Eu4Ti3O10 (I4/mmm)

The starting structure is Materials Project mp-1212797.

Method
VASP relaxed the atoms and the lattice in PBE+U, with PBE PAW potentials (O, Ti_pv, Eu), a 520 eV cutoff, Gaussian smearing of 0.05 eV, U = 6 eV on Eu f and 6×6×6 k-points along the computed cell's own vectors. The spins are collinear and spin–orbit coupling is left out, so no moment has an orbital part. An atom's moment is the part within a sphere round it, so the atoms' moments needn't add up to the cell's. In a test, a search of spin orders like the one below ended with antiparallel spins for three in four known antiferromagnets, and with parallel ones for seven in eight ferromagnets.

Computing times, on virtual CPUs of a shared Intel Xeon server
Method | k-points | Work | Runs | Total CPU time
PBE+U (VASP) | 6×6×6 | 1 cell of 17 atoms, relaxed | 6 | 17 h
A total includes any relaxation, mostly from another method's geometry, and further runs for band edges, spin states, other properties or references, whose cells and meshes can differ.

The PBE+U formation energy is against the pure elements, each relaxed by the same method. It includes the fitted corrections of Wang et al. (2021) that the Materials Project uses: −0.687 eV for each O. In a test on known compounds, such values lay typically 0.05 eV per atom from measured enthalpies, and over 0.18 in one case of ten. It doesn't show whether the crystal is stable against other compounds.

Results
Property | Method and value
Net spin moment of the 17-atom cell | PBE+U gives 28.00 μB
Formation energy | PBE+U gives −3.492 eV/atom
Volume | PBE+U gives 12.92 Å³ per atom

In PBE+U the state given has parallel spins, and a gap at the computed k-points. Its spins started with sizes of 0.6 μB on Ti and 7 μB on Eu. The crystal was first relaxed from a start with parallel spins, and two other patterns of signs were then tried at that geometry. The first state is the one given. The nearest other had antiparallel spins that don't cancel, with a net moment of 14.00 μB for this cell, and lay within 1 meV per atom of Eu of it, above or below. So small a difference leaves the true order open. The relaxation kept the symmetry of the atoms and their starting spins. Any distortions of under 0.02 Å were then averaged out.

Structure
The crystal is tetragonal, I4/mmm (No. 139), with a = 3.942 Å, c = 28.270 Å. These and the sites are of the conventional cell, and the computed one has 17 atoms.

Element | Site | Position | Spin moment in PBE+U (μB)
O | 4e | 0, 0, 0.2103 | −0.04
O | 8g | 0, 1/2, 0.1396 | −0.02
O | 4e | 0, 0, 0.0697 | −0.02
O | 4c | 0, 1/2, 0 | −0.02
Ti | 4e | 0, 0, 0.1408 | 0.07
Ti | 2a | 0, 0, 0 | 0.06
Eu | 4e | 0, 0, 0.2976 | 6.69
Eu | 4e | 0, 0, 0.4315 | 6.70